Crystal record: Sb2Sr2CdFe2O8 (I4/mmm)

This crystal was derived from Bi2Sr2CaCu2O8 (I4/mmm) by replacing Bi by Sb, then replacing Cu by Fe, then replacing Ca by Cd.

The geometry is from PBE+D3(BJ) (our DFT code, 420 eV cutoff) under symmetry constraints. Single-point runs followed with the hybrid HSE06 (our DFT code), optB86b-vdW+U (VASP; U = 4 eV on Fe d) and r2SCAN+rVV10 (our DFT code).

Computing times, on virtual CPUs of a shared Intel Xeon (Granite Rapids) server
Method | k-points | One run
PBE+D3(BJ) (our DFT code) | 8×8×8 | 83 s on 4 CPUs
optB86b-vdW+U (VASP) | 8×8×8 | not given
r2SCAN+rVV10 (our DFT code) | 8×8×8 | 2.6 min on 4 CPUs
HSE06 (our DFT code) | 5×5×5 | 3.4 min on 16 CPUs
One run is the wall time to compute the 15-atom cell from scratch, at fixed geometry with those k-points, plus any analysis of its bands, orbitals and charges, which differs between methods.

A machine-learned potential finds that this structure, once disturbed, distorts and gains at least 100 meV per atom. The density of states is a broadened average over interpolated bands, and can be 20% or more from the value at the Fermi level itself. Bulk Sb2Sr2CdFe2O8 was computed with parallel spins. At its relaxed geometry under PBE+D3(BJ), one antiparallel start ends about 170 meV per magnetic atom higher, and no other order was tried. A review of the runs doubts the density of states, as the average over energy may be far from the value at the Fermi level itself, and can even change the other way.

Formation energy (eV/atom): PBE+D3(BJ) gives −1.539
Spin moment per atom (μB): PBE+D3(BJ) gives 0.36, HSE06 gives 0.53, optB86b-vdW+U gives 0.49, r2SCAN+rVV10 gives 0.47
Volume per atom (Å³): PBE+D3(BJ) gives 13.87
Density of states within 0.4 eV of E_F (states/eV per atom): PBE+D3(BJ) gives 0.33, optB86b-vdW+U gives 0.10, r2SCAN+rVV10 gives 0.28

It has no band gap in PBE+D3(BJ), and the states at the Fermi level are mainly Fe d.

data_Sb2Sr2CdFe2O8
_symmetry_space_group_name_H-M 'I4/mmm'
_symmetry_Int_Tables_number 139
_cell_length_a 3.667
_cell_length_b 3.667
_cell_length_c 30.928
_cell_angle_alpha 90
_cell_angle_beta 90
_cell_angle_gamma 90
loop_
_atom_site_label
_atom_site_fract_x
_atom_site_fract_y
_atom_site_fract_z
O1 0 0 0.1976
O2 0 0.5 0.0528
O3 0 0 0.3629
Cd1 0 0 0
Fe1 0 0 0.4531
Sr1 0 0 0.1151
Sb1 0 0 0.2987